Relaxed structures: In2AlNAs2

One point defect at a time was put into In2AlNAs2: Al vacancy; N vacancy; H interstitial. The perfect cell has 30 atoms. Its lattice was held, and the atoms relaxed.

A neutral Al vacancy in In2AlNAs2 (Imm2), 30-atom cell, relaxed in r2SCAN (VASP):
29
Lattice="-4.0458 -7.6568 0 8.0915 -3.8284 0 -2.0229 5.7426 8.2109" pbc="T T T"
In -2.023 -3.828 1.282
In 2.033 -7.786 1.475
In -1.991 -7.737 1.515
In 2.013 -3.699 1.475
In 6.036 -3.748 1.515
As -2.041 -5.671 3.113
As 2.023 -5.743 3.083
As -2.005 -1.986 3.113
As 2.323 -1.901 3.351
As 5.768 -1.927 3.351
Al 0.081 -1.842 4.45
Al -0.081 1.842 4.45
Al 4.034 -6.097 4.494
Al 0.011 -5.389 4.494
N -4.086 -4.029 5.248
N 0.04 -3.628 5.248
N 0 0 5.173
N 4.054 -4.555 5.485
N 4.037 0.726 5.485
In -2.124 -0.06 6.15
In 2.124 0.06 6.15
In 2.179 -3.876 6.245
In 5.913 0.047 6.245
In -2.023 -3.828 6.332
As 1.993 -1.889 7.949
As -1.993 1.889 7.949
As -2.001 -1.892 8.089
As 2.001 1.892 8.089
As 2.023 -5.743 8.168

A neutral Al vacancy in In2AlNAs2 (Imm2), 30-atom cell, relaxed in PBEsol (VASP):
29
Lattice="-4.0571 -7.6249 0 8.1143 -3.8125 0 -2.0286 5.7187 8.164" pbc="T T T"
In -2.029 -3.812 1.251
In 2.017 -7.783 1.478
In 2.04 -3.655 1.478
In 6.052 -3.716 1.521
In 2.062 -0.096 1.521
As 2.029 -5.719 3.056
As -2.063 -5.637 3.099
As -1.994 -1.988 3.099
As 2.425 -1.887 3.388
As 5.689 -1.925 3.388
Al 0.105 -1.834 4.425
Al -0.105 1.834 4.425
Al 4.045 -6.071 4.465
Al 0.012 -5.367 4.465
N 0 0 5.132
N -4.113 -4.016 5.22
N 0.055 -3.609 5.22
N 4.065 -4.507 5.434
N 4.05 0.695 5.434
In -2.128 -0.051 6.085
In 2.128 0.051 6.085
In 2.184 -3.857 6.197
In 5.93 0.045 6.197
In -2.029 -3.812 6.272
As 1.977 -1.88 7.913
As -1.977 1.88 7.913
As -2.018 -1.874 8.036
As 2.018 1.874 8.036
As 2.029 -5.719 8.133

A neutral N vacancy in In2AlNAs2 (Imm2), 30-atom cell, relaxed in r2SCAN (VASP):
29
Lattice="-4.0458 -7.6568 0 8.0915 -3.8284 0 -2.0229 5.7426 8.2109" pbc="T T T"
In 2.023 -3.828 1.112
In 1.944 -7.701 1.519
In -1.944 -7.612 1.519
In -2.017 -3.854 1.486
In 6.063 -3.803 1.486
As 2.066 -5.64 3.058
As 1.98 -2.017 3.058
As -2.023 -1.914 3.197
As -1.938 -5.747 3.327
As 5.983 -1.91 3.327
Al 0.12 -4.903 4.252
Al 3.926 -2.754 4.252
Al 4.028 -5.957 4.554
Al 0.018 -1.7 4.554
Al 0 1.914 4.64
N -4.045 -3.9 5.285
N -0.001 0.071 5.285
N 3.977 -4.199 5.382
N 0.069 -3.458 5.382
In 2.321 -0.132 6.065
In 5.77 0.132 6.065
In -2.04 -3.824 6.378
In -2.006 -0.004 6.378
In 2.023 -3.828 6.626
As 2.152 1.784 7.908
As -2.152 2.045 7.908
As -2.023 -1.914 8.082
As 1.989 -1.792 8.181
As -1.989 5.62 8.181

A neutral N vacancy in In2AlNAs2 (Imm2), 30-atom cell, relaxed in PBEsol (VASP):
29
Lattice="-4.0571 -7.6249 0 8.1143 -3.8125 0 -2.0286 5.7187 8.164" pbc="T T T"
As 4.047 -7.471 0.076
As 0.01 -0.154 0.076
In 2.029 -3.812 0.858
In -1.958 -3.879 1.538
In 6.015 -3.746 1.538
In 1.947 -7.667 1.562
In -1.947 -7.583 1.562
As 2.137 -5.482 2.91
As 1.92 -2.143 2.91
As -2.029 -1.906 3.217
As -1.867 -5.754 3.414
As 5.924 -1.871 3.414
Al 0.265 -5.024 4.38
Al 3.792 -2.601 4.38
Al 4.019 -5.897 4.52
Al 0.038 -1.728 4.52
Al 0 1.906 4.656
N -4.056 -3.862 5.244
N -0.001 0.049 5.244
N 3.937 -4.165 5.387
N 0.12 -3.46 5.387
In 2.374 -0.299 5.879
In 5.74 0.299 5.879
In -2.011 -3.807 6.286
In -2.046 -0.005 6.286
In 2.029 -3.812 6.662
As 2.238 1.671 7.748
As -2.238 2.142 7.748
As -2.029 -1.906 8.051

A neutral H interstitial in In2AlNAs2 (Imm2), 30-atom cell, relaxed in r2SCAN (VASP):
31
Lattice="-4.0458 -7.6568 0 8.0915 -3.8284 0 -2.0229 5.7426 8.2109" pbc="T T T"
In 1.971 -7.662 1.398
In -2.031 -7.633 1.378
In -2.09 -3.788 1.369
In 6.009 -3.808 1.443
In 2.003 -3.898 1.494
As -2.023 -5.719 3.066
As -2.031 -1.912 3.101
As 2 -1.897 3.086
As 2.008 -5.817 3.198
As 6.027 -1.878 3.156
Al -0.012 -1.912 4.43
Al 0.014 1.902 4.416
Al -0.05 -5.693 4.472
Al 4.071 -5.736 4.463
Al 3.984 -1.957 4.475
N -3.863 -3.842 5.201
N 0.016 -3.812 5.179
N 4.027 -3.838 5.186
N -0.068 0.009 5.154
N 3.774 0.007 5.265
In 2.021 -3.833 6.221
In -2.057 0.006 6.215
H 4.291 0.013 6.157
In -1.896 -3.836 6.31
In 1.78 0.006 6.345
In -1.377 3.813 6.644
As 1.968 -5.671 8.031
As 1.958 -1.951 7.996
As -2.045 -1.887 7.977
As -2.029 1.818 8.056
As 1.97 1.923 8.051

A neutral H interstitial in In2AlNAs2 (Imm2), 30-atom cell, relaxed in PBEsol (VASP):
31
Lattice="-4.0571 -7.6249 0 8.1143 -3.8125 0 -2.0286 5.7187 8.164" pbc="T T T"
In -2.066 -7.597 1.338
In -2.1 -3.763 1.344
In 1.962 -7.625 1.374
In 6.008 -3.784 1.444
In 2.009 -3.887 1.509
As -2.023 -5.694 3.037
As -2.033 -1.906 3.089
As 2.011 -1.87 3.07
As 2.017 -5.809 3.2
As 6.045 -1.856 3.15
Al -0.006 -1.904 4.415
Al 0.026 1.9 4.397
Al -0.056 -5.689 4.465
Al 4.089 -5.717 4.458
Al 3.995 -1.924 4.473
N 0.013 -3.799 5.135
N 4.041 -3.815 5.143
N -0.06 0.012 5.112
N -3.861 -3.829 5.173
N 3.785 0.011 5.257
In 2.028 -3.821 6.142
In -2.056 0.009 6.137
H 4.317 0.025 6.154
In -1.892 -3.821 6.263
In 1.783 0.002 6.307
In -1.337 3.778 6.641
As 1.955 -1.965 7.944
As -2.065 -1.868 7.917
As 1.936 -5.644 7.962
As -2.025 1.775 8.022
As 1.96 1.918 8.012
